Relaxed structures: Ti4WIn3

One point defect at a time was put into Ti4WIn3: W-on-In antisite (13-fold site); In-on-W antisite. The perfect cell has 32 atoms. Its lattice was held, and the atoms relaxed.

Ti4WIn3 (P4/mmm), relaxed in r2SCAN+SOC:
{"group": "P4/mmm", "cell": {"a": 3.214, "c": 14.182}, "sites": [["In", "1d", 0.5, 0.5, 0.5], ["In", "2h", 0.5, 0.5, 0.2332], ["Ti", "2g", 0, 0, 0.1009], ["Ti", "2g", 0, 0, 0.3652], ["W", "1c", 0.5, 0.5, 0]]}

A neutral W-on-In antisite (13-fold site) in Ti4WIn3 (P4/mmm), 32-atom cell, relaxed in r2SCAN:
{"group": "I4mm", "cell": {"a": 6.433, "c": 28.336}, "sites": [["In", "2a", 0, 0, 0.1343], ["In", "2a", 0, 0, 0.4991], ["In", "2a", 0, 0, 0.6326], ["In", "2a", 0, 0, 0.866], ["In", "2a", 0, 0, 0.996], ["In", "4b", 0, 0.5, 0.1334], ["In", "4b", 0, 0.5, 0.3659], ["In", "4b", 0, 0.5, 0.4982], ["Ti", "8c", 0.2408, 0.2408, 0.4287], ["Ti", "8c", 0.2428, 0.2428, 0.3039], ["Ti", "8c", 0.2475, 0.2475, 0.066], ["Ti", "8c", 0.248, 0.248, 0.7012], ["W", "2a", 0, 0, 0.25], ["W", "2a", 0, 0, 0.3721], ["W", "2a", 0, 0, 0.7523], ["W", "4b", 0, 0.5, 0.2515]]}

A neutral W-on-In antisite (13-fold site) in Ti4WIn3 (P4/mmm), 32-atom cell, relaxed in PBEsol:
{"group": "I4mm", "cell": {"a": 6.384, "c": 28.067}, "sites": [["In", "2a", 0, 0, 0.1341], ["In", "2a", 0, 0, 0.4992], ["In", "2a", 0, 0, 0.6323], ["In", "2a", 0, 0, 0.8665], ["In", "2a", 0, 0, 0.996], ["In", "4b", 0, 0.5, 0.1331], ["In", "4b", 0, 0.5, 0.3662], ["In", "4b", 0, 0.5, 0.4982], ["Ti", "8c", 0.2407, 0.2407, 0.4288], ["Ti", "8c", 0.2431, 0.2431, 0.3039], ["Ti", "8c", 0.2474, 0.2474, 0.0659], ["Ti", "8c", 0.2479, 0.2479, 0.701], ["W", "2a", 0, 0, 0.2502], ["W", "2a", 0, 0, 0.3725], ["W", "2a", 0, 0, 0.7525], ["W", "4b", 0, 0.5, 0.2515]]}

A neutral W-on-In antisite (13-fold site) in Ti4WIn3 (P4/mmm), 32-atom cell, relaxed in r2SCAN+SOC:
{"group": "I4mm", "cell": {"a": 6.427, "c": 28.365}, "sites": [["In", "2a", 0, 0, 0.1343], ["In", "2a", 0, 0, 0.4992], ["In", "2a", 0, 0, 0.6326], ["In", "2a", 0, 0, 0.866], ["In", "2a", 0, 0, 0.996], ["In", "4b", 0, 0.5, 0.1334], ["In", "4b", 0, 0.5, 0.3659], ["In", "4b", 0, 0.5, 0.4983], ["Ti", "8c", 0.2407, 0.2407, 0.4288], ["Ti", "8c", 0.2427, 0.2427, 0.3039], ["Ti", "8c", 0.2474, 0.2474, 0.0661], ["Ti", "8c", 0.2479, 0.2479, 0.7011], ["W", "2a", 0, 0, 0.25], ["W", "2a", 0, 0, 0.3719], ["W", "2a", 0, 0, 0.7524], ["W", "4b", 0, 0.5, 0.2515]]}

A neutral In-on-W antisite in Ti4WIn3 (P4/mmm), 32-atom cell, relaxed in r2SCAN:
{"group": "I4/mmm", "cell": {"a": 6.433, "c": 28.336}, "sites": [["In", "2a", 0, 0, 0], ["In", "4d", 0, 0.5, 0.25], ["In", "4e", 0, 0, 0.1162], ["In", "4e", 0, 0, 0.2515], ["In", "4e", 0, 0, 0.3784], ["In", "8g", 0, 0.5, 0.117], ["Ti", "16m", 0.238, 0.238, 0.4476], ["Ti", "16m", 0.2441, 0.2441, 0.1834], ["W", "2b", 0, 0, 0.5], ["W", "4c", 0, 0.5, 0]]}

A neutral In-on-W antisite in Ti4WIn3 (P4/mmm), 32-atom cell, relaxed in PBEsol:
{"group": "I4/mmm", "cell": {"a": 6.384, "c": 28.067}, "sites": [["In", "2b", 0, 0, 0.5], ["In", "4d", 0, 0.5, 0.25], ["In", "4e", 0, 0, 0.1217], ["In", "4e", 0, 0, 0.2485], ["In", "4e", 0, 0, 0.3836], ["In", "8g", 0, 0.5, 0.1173], ["Ti", "16m", 0.2382, 0.2382, 0.0526], ["Ti", "16m", 0.2444, 0.2444, 0.3166], ["W", "2a", 0, 0, 0], ["W", "4c", 0, 0.5, 0]]}

A neutral In-on-W antisite in Ti4WIn3 (P4/mmm), 32-atom cell, relaxed in r2SCAN+SOC:
{"group": "I4/mmm", "cell": {"a": 6.427, "c": 28.365}, "sites": [["In", "2b", 0, 0, 0.5], ["In", "4d", 0, 0.5, 0.25], ["In", "4e", 0, 0, 0.1216], ["In", "4e", 0, 0, 0.2486], ["In", "4e", 0, 0, 0.3837], ["In", "8g", 0, 0.5, 0.117], ["Ti", "16m", 0.2381, 0.2381, 0.0525], ["Ti", "16m", 0.2442, 0.2442, 0.3166], ["W", "2a", 0, 0, 0], ["W", "4c", 0, 0.5, 0]]}
